Relaxed structures: In8Te2Se3S3

In In8Te2Se3S3, every In atom was replaced by Al or Ga. Each began in the structure of In8Te2Se3S3, and the atoms and the lattice relaxed within its symmetry.

In8Te2Se3S3 (P3m1), relaxed in PBE+D3(BJ) (GPAW):
{"group": "P3m1", "cell": {"a": 4.039, "c": 33.271}, "sites": [["In", "1a", 0, 0, 0.3279], ["In", "1a", 0, 0, 0.4118], ["In", "1a", 0, 0, 0.8314], ["In", "1a", 0, 0, 0.9154], ["In", "1c", "2/3", "1/3", 0.0861], ["In", "1c", "2/3", "1/3", 0.1694], ["In", "1c", "2/3", "1/3", 0.5897], ["In", "1c", "2/3", "1/3", 0.673], ["S", "1c", "2/3", "1/3", 0.2955], ["S", "1c", "2/3", "1/3", 0.799], ["S", "1c", "2/3", "1/3", 0.9482], ["Se", "1a", 0, 0, 0.2077], ["Se", "1a", 0, 0, 0.7113], ["Se", "1c", "2/3", "1/3", 0.4504], ["Te", "1a", 0, 0, 0.0399], ["Te", "1a", 0, 0, 0.5434]]}

Al8Te2Se3S3 (P3m1), relaxed in PBE+D3(BJ) (GPAW):
{"group": "P3m1", "cell": {"a": 3.749, "c": 32.535}, "sites": [["Al", "1a", 0, 0, 0.3306], ["Al", "1a", 0, 0, 0.4094], ["Al", "1a", 0, 0, 0.8341], ["Al", "1a", 0, 0, 0.913], ["Al", "1c", "2/3", "1/3", 0.0885], ["Al", "1c", "2/3", "1/3", 0.1671], ["Al", "1c", "2/3", "1/3", 0.5921], ["Al", "1c", "2/3", "1/3", 0.6706], ["S", "1c", "2/3", "1/3", 0.3008], ["S", "1c", "2/3", "1/3", 0.8043], ["S", "1c", "2/3", "1/3", 0.9429], ["Se", "1a", 0, 0, 0.2029], ["Se", "1a", 0, 0, 0.7065], ["Se", "1c", "2/3", "1/3", 0.4453], ["Te", "1a", 0, 0, 0.0443], ["Te", "1a", 0, 0, 0.5478]]}

Ga8Te2Se3S3 (P3m1), relaxed in PBE+D3(BJ) (GPAW):
{"group": "P3m1", "cell": {"a": 3.797, "c": 31.862}, "sites": [["Ga", "1a", 0, 0, 0.3317], ["Ga", "1a", 0, 0, 0.4089], ["Ga", "1a", 0, 0, 0.8349], ["Ga", "1a", 0, 0, 0.9122], ["Ga", "1c", "2/3", "1/3", 0.0892], ["Ga", "1c", "2/3", "1/3", 0.1659], ["Ga", "1c", "2/3", "1/3", 0.5925], ["Ga", "1c", "2/3", "1/3", 0.6692], ["S", "1c", "2/3", "1/3", 0.3004], ["S", "1c", "2/3", "1/3", 0.8035], ["S", "1c", "2/3", "1/3", 0.9438], ["Se", "1a", 0, 0, 0.2028], ["Se", "1a", 0, 0, 0.7061], ["Se", "1c", "2/3", "1/3", 0.4459], ["Te", "1a", 0, 0, 0.0449], ["Te", "1a", 0, 0, 0.5482]]}
